Relaxed structures: Au7Al5

In Au7Al5, one Au atom in 21 (next to 4 Al and 9 Au) was replaced by Pd or Ag. All runs used one cell of 36 atoms, in which the atoms and the lattice relaxed.

Pd substituting for Au (next to 4 Al and 9 Au) in Au7Al5 (C2/m), 1 in 21, relaxed in r2SCAN:
36
Lattice="6.7436 -4.9218 0.2313 6.7436 4.9218 0.2313 1.1875 -4.9218 9.0068" pbc="T T T"
Al 4.584 -3.316 0.271
Au 6.716 -1.632 0.275
Al 4.549 0 0.321
Au 6.716 1.632 0.275
Al 11.327 -1.606 0.502
Au 3.43 -1.707 2.041
Au 10.173 -3.215 2.272
Au 10.145 0 2.28
Al 8.097 -4.922 2.511
Au 5.825 -3.309 2.563
Al 8.018 -1.644 2.597
Al 8.018 1.644 2.597
Au 5.715 0 2.658
Au 12.569 -1.613 2.794
Au 1.927 -1.551 4.361
Au 8.671 -3.371 4.593
Al 4.005 -3.275 4.598
Au 8.624 0 4.611
Al 10.748 -1.646 4.83
Au 6.192 -4.922 4.9
Au 6.242 -1.694 4.896
Al 10.785 -4.922 5.038
Au 12.985 -3.227 5.127
Au 2.062 -3.198 6.646
Au 8.805 -1.724 6.877
Al 6.642 0 6.893
Al 6.598 -6.513 6.955
Pd 8.705 -4.922 6.977
Al 6.598 -3.331 6.955
Au 4.425 -4.922 7.112
Au 4.466 -1.605 7.087
Au 11.209 -3.317 7.318
Al 3.32 -3.246 8.89
Al 10.024 -4.922 9.116
Al 10.064 -1.676 9.121
Au 7.942 0 9.204

Pd substituting for Au (next to 4 Al and 9 Au) in Au7Al5 (C2/m), 1 in 21, relaxed in PBEsol:
36
Lattice="6.7347 -4.8826 0.2566 6.7347 4.8826 0.2566 1.2219 -4.8826 8.9448" pbc="T T T"
Al 4.567 -3.276 0.282
Au 6.716 -1.62 0.29
Al 4.546 0 0.32
Au 6.716 1.62 0.29
Al 11.302 -1.606 0.539
Au 3.449 -1.671 2.101
Au 10.162 0 2.349
Au 10.184 -3.211 2.357
Au 5.841 -3.274 2.53
Al 8.085 -4.883 2.561
Al 8.033 -1.627 2.617
Au 5.767 0 2.602
Al 8.033 1.627 2.617
Au 12.575 -1.609 2.786
Au 1.885 -1.563 4.383
Au 8.62 -3.319 4.639
Al 4.001 -3.247 4.579
Au 8.6 0 4.65
Au 6.177 -4.883 4.835
Au 6.219 -1.665 4.84
Al 10.736 -1.636 4.836
Al 10.747 -4.883 4.998
Au 12.954 -3.217 5.096
Au 2.092 -3.193 6.649
Al 6.64 -6.463 6.891
Al 6.64 -3.302 6.891
Au 8.827 -1.689 6.906
Al 6.652 0 6.852
Pd 8.75 -4.883 6.981
Au 4.485 -1.606 7.031
Au 4.456 -4.883 7.052
Au 11.22 -3.276 7.288
Al 3.374 -3.231 8.867
Al 10.075 -4.883 9.101
Al 10.109 -1.652 9.123
Au 7.967 0 9.173

Pd substituting for Au (next to 4 Al and 9 Au) in Au7Al5 (C2/m), 1 in 21, relaxed in HSE06:
36
Lattice="6.7949 -4.8762 0.1891 6.7949 4.8762 0.1891 1.1408 -4.8762 8.988" pbc="T T T"
Al 4.589 -3.262 0.245
Au 6.774 -1.626 0.224
Au 6.774 1.626 0.224
Al 4.588 0 0.274
Al 11.384 -1.614 0.434
Au 3.475 -1.651 2.08
Au 10.254 0 2.247
Au 10.27 -3.226 2.269
Al 8.147 -4.876 2.48
Au 5.884 -3.257 2.509
Al 8.119 -1.63 2.517
Al 8.119 1.63 2.517
Au 5.836 0 2.568
Au 12.679 -1.619 2.698
Au 1.874 -1.573 4.363
Au 8.656 0 4.54
Au 8.669 -3.303 4.552
Al 4.012 -3.242 4.564
Au 6.216 -4.876 4.838
Al 10.807 -1.634 4.753
Al 10.804 -4.876 4.897
Au 6.252 -1.65 4.858
Au 13.047 -3.226 5.047
Au 1.994 -3.212 6.661
Al 6.608 -6.45 6.897
Pd 8.719 -4.876 6.927
Al 6.608 -3.302 6.897
Au 8.789 -1.664 6.85
Al 6.571 0 6.884
Au 4.409 -4.876 7.026
Au 4.42 -1.624 7.01
Au 11.215 -3.252 7.199
Al 3.308 -3.24 8.878
Al 10.07 -4.876 9.028
Al 10.103 -1.636 9.067
Au 7.931 0 9.167

Ag substituting for Au (next to 4 Al and 9 Au) in Au7Al5 (C2/m), 1 in 21, relaxed in r2SCAN:
36
Lattice="6.72 -4.949 0.1334 6.72 4.949 0.1334 1.0487 -4.949 9.0407" pbc="T T T"
Au 6.684 -1.625 0.153
Au 6.684 1.625 0.153
Al 4.611 -3.381 0.259
Al 4.517 0 0.282
Al 11.331 -1.568 0.392
Au 3.446 -1.745 1.979
Au 10.166 -3.204 2.113
Au 10.124 0 2.223
Al 8.124 -4.949 2.304
Al 7.966 -1.651 2.461
Al 7.966 1.651 2.461
Au 5.833 -3.376 2.576
Au 5.72 0 2.597
Au 12.553 -1.573 2.71
Au 1.844 -1.55 4.245
Au 8.564 -3.399 4.379
Au 8.469 0 4.482
Al 3.904 -3.31 4.561
Al 4.001 0 4.646
Al 10.624 -1.639 4.694
Au 6.108 -1.723 4.881
Au 6.129 -4.949 5.004
Au 12.828 -3.226 5.015
Au 1.952 -3.152 6.581
Au 8.672 -1.797 6.714
Ag 8.574 -4.949 6.778
Al 6.573 0 6.823
Al 6.304 -6.643 6.986
Al 6.304 -3.255 6.986
Au 4.235 -4.949 7.109
Au 4.324 -1.512 7.101
Au 11.044 -3.437 7.234
Al 9.895 -8.166 8.989
Au 1.092 -4.949 8.977
Al 9.895 -1.732 8.989
Al 9.852 -4.949 9.112

Ag substituting for Au (next to 4 Al and 9 Au) in Au7Al5 (C2/m), 1 in 21, relaxed in PBEsol:
36
Lattice="6.7356 -4.892 0.1795 6.7356 4.892 0.1795 1.1148 -4.892 8.9609" pbc="T T T"
Au 6.701 -1.613 0.203
Au 6.701 1.613 0.203
Al 4.59 -3.326 0.27
Al 4.519 0 0.282
Al 11.325 -1.566 0.45
Au 3.468 -1.704 2.042
Au 10.203 -3.188 2.221
Au 10.158 0 2.297
Al 8.124 -4.892 2.396
Au 5.853 -3.332 2.539
Al 8.006 -1.628 2.514
Au 5.779 0 2.542
Al 8.006 1.628 2.514
Au 12.588 -1.56 2.719
Au 1.85 -1.56 4.283
Au 8.585 -3.332 4.462
Al 3.955 -3.262 4.559
Al 4.016 0 4.571
Au 8.539 0 4.557
Al 10.69 -1.63 4.739
Au 6.165 -1.679 4.818
Au 6.181 -4.892 4.93
Au 12.9 -3.213 4.998
Au 1.993 -3.137 6.605
Ag 8.653 -4.892 6.814
Au 8.728 -1.755 6.784
Al 6.616 0 6.8
Al 6.407 -6.562 6.919
Al 6.407 -3.222 6.919
Au 4.307 -4.892 7.025
Au 4.382 -1.518 7.013
Au 11.117 -3.374 7.192
Au 1.146 -4.892 8.913
Al 10.002 -8.092 9.005
Al 10.002 -1.692 9.005
Al 9.959 -4.892 9.086

Ag substituting for Au (next to 4 Al and 9 Au) in Au7Al5 (C2/m), 1 in 21, relaxed in HSE06:
36
Lattice="6.8087 -4.8858 0.1552 6.8087 4.8858 0.1552 1.0927 -4.8858 9.0019" pbc="T T T"
Au 6.78 -1.617 0.173
Au 6.78 1.617 0.173
Al 4.625 -3.312 0.259
Al 4.578 0 0.259
Al 11.434 -1.574 0.414
Au 3.501 -1.678 2.046
Au 10.309 -3.208 2.201
Au 10.28 0 2.274
Al 8.198 -4.886 2.38
Au 5.913 -3.305 2.531
Al 8.118 -1.629 2.467
Au 5.855 0 2.532
Al 8.118 1.629 2.467
Au 12.722 -1.581 2.686
Au 1.851 -1.575 4.287
Au 8.66 -3.311 4.442
Au 8.606 0 4.512
Al 3.983 -3.261 4.567
Al 4.04 0 4.559
Al 10.792 -1.625 4.722
Au 6.217 -1.669 4.848
Au 6.241 -4.886 4.937
Au 13.026 -3.217 5.003
Au 1.971 -3.159 6.638
Ag 8.721 -4.886 6.811
Au 8.78 -1.726 6.793
Al 6.613 0 6.846
Al 6.438 -6.556 6.942
Al 6.438 -3.216 6.942
Au 4.336 -4.886 7.028
Au 4.388 -1.532 7.029
Au 11.197 -3.354 7.184
Al 3.273 -3.214 8.859
Al 10.081 -1.672 9.015
Al 10.047 -4.886 9.096
Au 7.92 0 9.125
